Computed properties of Ti2OsRu3Si2 (Pn-3m)

This crystal was derived from TiRu2Si (Fm-3m) by replacing 25% of the Ru by Os in an ordered pattern.

Method
r2SCAN: meta-GGA DFT (VASP), gave the structure
HSE06: hybrid DFT (VASP), at the r2SCAN geometry
PBEsol: plane-wave DFT (Quantum ESPRESSO), relaxed for itself
PET-OMAD-S: machine-learned potential, relaxed for itself

Computing times, on virtual CPUs of a shared Intel Xeon server
Method | k-points | One run
r2SCAN (VASP) | 6×6×6 | not given
r2SCAN (GPAW) | 6×6×6 | 12 min on 8 CPUs
PBEsol (Quantum ESPRESSO) | 6×6×6 | not given
MS-PBEl (VASP) | 6×6×6 | not given
HSE06 (VASP) | 3×3×3 | not given
M06-SX (VASP) | 3×3×3 | not given
PET-OMAD-S | n/a | under 1 s on 1 CPU
One run is the wall time to compute the 16-atom cell from scratch, at fixed geometry with those k-points, plus any analysis of its bands, orbitals and charges, which differs between methods.

Spin-orbit coupling is left out of the properties listed below, though the crystal holds Os.

Structure
The crystal is cubic (Pn-3m). Its primitive cell in POSCAR format:
Ti2OsRu3Si2
1.0
-4.227 0 4.227
-4.227 0 -4.227
0 -5.9779 0
Si Ti Os Ru
4 4 2 6
Direct
0.5 0.5 0.5
0.5 0 0
0 0.5 0
0 0 0.5
0 0 0
0 0.5 0.5
0.5 0 0.5
0.5 0.5 0
0.75 0.75 0.75
0.25 0.25 0.25
0.75 0.25 0.25
0.25 0.75 0.25
0.25 0.25 0.75
0.25 0.75 0.75
0.75 0.25 0.75
0.75 0.75 0.25

Stability
At 0 K, PET-OMAD-S finds no imaginary vibration at the zone centre.

Properties
Property | Method and value
Band gap (eV) | r2SCAN gives 0.12, HSE06 gives 0.78, PBEsol gives 0.00
Formation energy (eV/atom) | r2SCAN gives −0.907, PBEsol gives −0.852, PET-OMAD-S gives −0.860
Volume per atom (Å³) | r2SCAN gives 13.35, PBEsol gives 13.15, PET-OMAD-S gives 13.14
Bulk modulus (GPa) | PET-OMAD-S gives 248

The r2SCAN gap is so narrow that the bands may be crossed or inverted.